Crystal record: Ti2Zr2N3 (C2/m)

Ti2Zr2N3 was modelled from Ti2V2N3 (C2/m) by replacing V by Zr.

Our DFT code relaxed the cell in r2SCAN, with our DFT code's soft PAW datasets, plane waves to 500 eV, Gaussian smearing of 0.1 eV. A copy was also relaxed with PBEsol (our DFT code).

Computing times, on virtual CPUs of a shared AMD EPYC server
Method | k-points | One run
r2SCAN (our DFT code) | 12×12×7 | 2 min on 1 CPU
PBEsol (our DFT code) | 12×12×7 | 77 s on 1 CPU
rSCAN (VASP) | 12×12×7 | not given
HSE06 (our DFT code) | 10×10×6 | 89 s on 6 CPUs
HISS (our DFT code) | 10×10×6 | 86 s on 6 CPUs
PBEsol+DMFT (w2dynamics) | 12×12×6 | not given
One run is the wall time to compute the 7-atom cell from scratch, at fixed geometry with those k-points, plus any analysis of its bands, orbitals and charges, which differs between methods. DMFT's k-points and times are for primitive cells, which can have fewer atoms, and one run covers its bands and all the iterations of its loop.

The resistivity is only the part that phonons cause in a perfect, ordered crystal, by the Boltzmann equation with harmonic phonons and no thermal expansion. In tests, half of 74 compounds measured 1.1 to 2 times r2SCAN's value, or 1.2 to 2.1 times PBEsol's, in part from their defects. A quarter measured more, carbides often several times as much, and a few about a third less than was computed. The mean over directions is the inverse of the mean conductivity, and is near a polycrystal's value.

{"space_group": "C2/m (No. 12)", "abc_angstrom": [10.189, 3.084, 5.499], "angles": [90, 98.7, 90], "sites": [["N", "2a", 0, 0, 0], ["N", "4i", 0.7538, 0, 0.2347], ["Ti", "4i", 0.3683, 0, 0.1034], ["Zr", "4i", 0.1256, 0, 0.3714]]}

Property | Method and value
Formation energy (eV/atom) | r2SCAN gives −1.688, PBEsol gives −1.694
Volume per atom (Å³) | r2SCAN gives 12.20, PBEsol gives 11.94
Resistivity from phonons at 300 K (mean over directions), in μΩ cm | r2SCAN gives 26.3, PBEsol gives 21.9
Bulk modulus (GPa) | PBEsol gives 221

It has no band gap in r2SCAN, and the states at the Fermi level are mainly Ti d and Zr d. It has none in HSE06 or HISS either. Dynamical mean-field theory (PBEsol+DMFT in w2dynamics; U = 4.6 eV and J = 0.57 eV on Ti d; a static U of 6 eV on N p) describes the paramagnet at 600 K. Such results depend on U and J, and some true Mott insulators stay metals. The paramagnet is a Fermi liquid. It has a mass enhancement of 1.1 and no large unscreened d moment.

At 0 K, r2SCAN finds no imaginary vibration in a supercell of 350 atoms.